Computed properties of BaSrSnTe3 (C2/m)

This crystal was derived from Ba2SnTe3 (P-3m1) by replacing 50% of the Ba by Sr in an ordered pattern.

Our DFT code relaxed the cell in PBEsol, with our DFT code's soft PAW datasets, plane waves to 420 eV, Gaussian smearing of 0.02 eV. That geometry also served for the hybrid HSE06 (our DFT code). A copy was also relaxed with the machine-learned potential MACE-MPA-0.

Computing times, on virtual CPUs of a shared AMD EPYC server
Method | k-points | One run
PBEsol (our DFT code) | 5×5×5 | 1.8 min on 1 CPU
r2SCAN (our DFT code) | 5×5×5 | 56 s on 2 CPUs
mTASK (VASP) | 5×5×5 | not given
HISS (our DFT code) | 3×3×3 | 75 s on 2 CPUs
HSE06 (our DFT code) | 3×3×3 | 71 s on 2 CPUs
MACE-MPA-0 | n/a | under 1 s on 1 CPU
One run is the wall time to compute the 12-atom cell from scratch, at fixed geometry with those k-points, plus any analysis of its bands, orbitals and charges, which differs between methods.

Spin-orbit coupling is left out of the properties listed below, though the crystal holds Te.

Property | Method and value
Band gap (eV) | PBEsol gives 1.32, HSE06 gives 1.92
Formation energy (eV/atom) | PBEsol gives −1.231, MACE-MPA-0 gives −1.253
Volume per atom (Å³) | PBEsol gives 36.56, MACE-MPA-0 gives 38.73
Mean static permittivity | PBEsol gives 23.9
Bulk modulus (GPa) | PBEsol gives 35, MACE-MPA-0 gives 27

In PBEsol the gap is direct in this ordered cell; the valence edge is mainly Te p. mTASK in the program VASP disagrees on the band gap, giving 2.41 eV.

At 0 K, PBEsol finds no imaginary vibration at the zone centre. Its PBEsol energy of mixing from Ba2SnTe3 and Sr2SnTe3 in the P-3m1 structure is +3 meV/atom.

The crystal is monoclinic (C2/m). Its primitive cell in POSCAR format:
BaSrSnTe3
1.0
-4.6802 0 0
0 8.1892 0.0223
2.3401 -4.126 -11.4585
Sn Te Sr Ba
2 6 2 2
Direct
0.0014 0.0105 0.0027
0.4986 0.4895 0.9973
0.75 0.75 0.5
0.25 0.25 0.5
0.5739 0.9259 0.1478
0.0788 0.3952 0.1576
0.4212 0.1048 0.8424
0.9261 0.5741 0.8522
0.8338 0.1681 0.6677
0.6662 0.3319 0.3323
0.3401 0.6728 0.6801
0.1599 0.8272 0.3199